Relaxed structures: SrAu6Ga2

One point defect at a time was put into SrAu6Ga2: Sr vacancy; Ga interstitial. The perfect cell has 36 atoms. Its lattice was held, and the atoms relaxed.

A neutral Sr vacancy in SrAu6Ga2 (C2/m), 36-atom cell, relaxed in r2SCAN:
{"group": "C2/m", "cell": {"a": 10.753, "b": 13.966, "c": 9.977, "beta": 95.01}, "sites": [["Au", "8j", 0.1251, 0.1441, 0.2406], ["Au", "8j", 0.1262, 0.3535, 0.2412], ["Au", "8j", 0.1271, 0.3945, 0.7415], ["Au", "8j", 0.1274, 0.1038, 0.745], ["Au", "8j", 0.2482, 0.3575, 0.9983], ["Au", "8j", 0.2499, 0.3946, 0.5], ["Ga", "4i", 0.0533, 0, 0.381], ["Ga", "4i", 0.0556, 0.5, 0.3829], ["Ga", "8j", 0.0577, 0.2476, 0.8869], ["Sr", "2b", 0, 0.5, 0], ["Sr", "4h", 0, 0.2479, 0.5]]}

A neutral Sr vacancy in SrAu6Ga2 (C2/m), 36-atom cell, relaxed in PBEsol:
{"group": "C2/m", "cell": {"a": 10.679, "b": 13.849, "c": 9.872, "beta": 95.24}, "sites": [["Au", "8j", 0.1248, 0.146, 0.2375], ["Au", "8j", 0.126, 0.3523, 0.2395], ["Au", "8j", 0.1272, 0.1027, 0.7418], ["Au", "8j", 0.1274, 0.396, 0.7398], ["Au", "8j", 0.2489, 0.3592, 0.9991], ["Au", "8j", 0.2495, 0.1064, 0.4996], ["Ga", "4i", 0.0583, 0, 0.3792], ["Ga", "4i", 0.0592, 0.5, 0.3824], ["Ga", "8j", 0.0619, 0.2481, 0.8865], ["Sr", "2b", 0, 0.5, 0], ["Sr", "4h", 0, 0.2484, 0.5]]}
